Crystal record: In2BAsSb2 (I-4m2)

In2BAsSb2 was modelled from In2AlAsSb2 (I-4m2; itself made from InSb by substitution) by replacing Al by B.

We optimised the atoms and lattice with plane-wave r2SCAN in VASP, keeping the symmetry. For comparison we relaxed it with PBEsol (VASP) and the machine-learned potential PET-OMat-S.

Computing times, on virtual CPUs of a shared Intel Xeon server
Method | k-points | One run
r2SCAN (VASP) | 8×8×8 | not given
r2SCAN (GPAW) | 8×8×8 | 14 min on 8 CPUs
PBEsol (VASP) | 8×8×8 | not given
HSEsol (VASP) | 4×4×4 | not given
PET-OMat-S | n/a | under 1 s on 1 CPU
One run is the wall time to compute the 6-atom cell from scratch, at fixed geometry with those k-points, plus any analysis of its bands, orbitals and charges, which differs between methods.

The hardness isn't simulated, but is estimated as 0.151 times the shear modulus, by Teter's empirical rule. In tests on known covalent crystals, that was typically within 20% of the measured hardness, and at times 50% off. It leaves out the hardening of real samples by alloying, dopants and other defects. The density of states is a broadened average over interpolated bands, and can be 20% or more from the value at the Fermi level itself.

Formation energy (eV/atom): r2SCAN gives 0.094, PBEsol gives 0.217, PET-OMat-S gives 0.182
Volume per atom (Å³): r2SCAN gives 26.89, PBEsol gives 26.43, PET-OMat-S gives 27.60
Bulk modulus (GPa): PBEsol gives 60, PET-OMat-S gives 54
Vickers hardness estimate (GPa): PBEsol gives 3.9, PET-OMat-S gives 3.7
Density of states at E_F (states/eV per atom): r2SCAN gives 0.06, PBEsol gives 0.12
Shear modulus (GPa): PBEsol gives 26, PET-OMat-S gives 25
Debye temperature from elasticity (K): PBEsol gives 235, PET-OMat-S gives 230

It has no band gap in r2SCAN.

At 0 K, PBEsol finds no imaginary vibration at the zone centre. In r2SCAN it is unstable against its elements.

The crystal is tetragonal (I-4m2). Its primitive cell in extended XYZ format, in Å:
6
Lattice="0 -4.1653 0 -4.1653 0 0 2.0827 -2.0827 -9.3007" pbc="T T T"
B -2.083 -2.083 0
As -2.083 -4.165 -4.65
In 0 -4.165 -3.066
In -2.083 -2.083 -6.235
Sb 0 -2.083 -8.072
Sb 0 -2.083 -1.228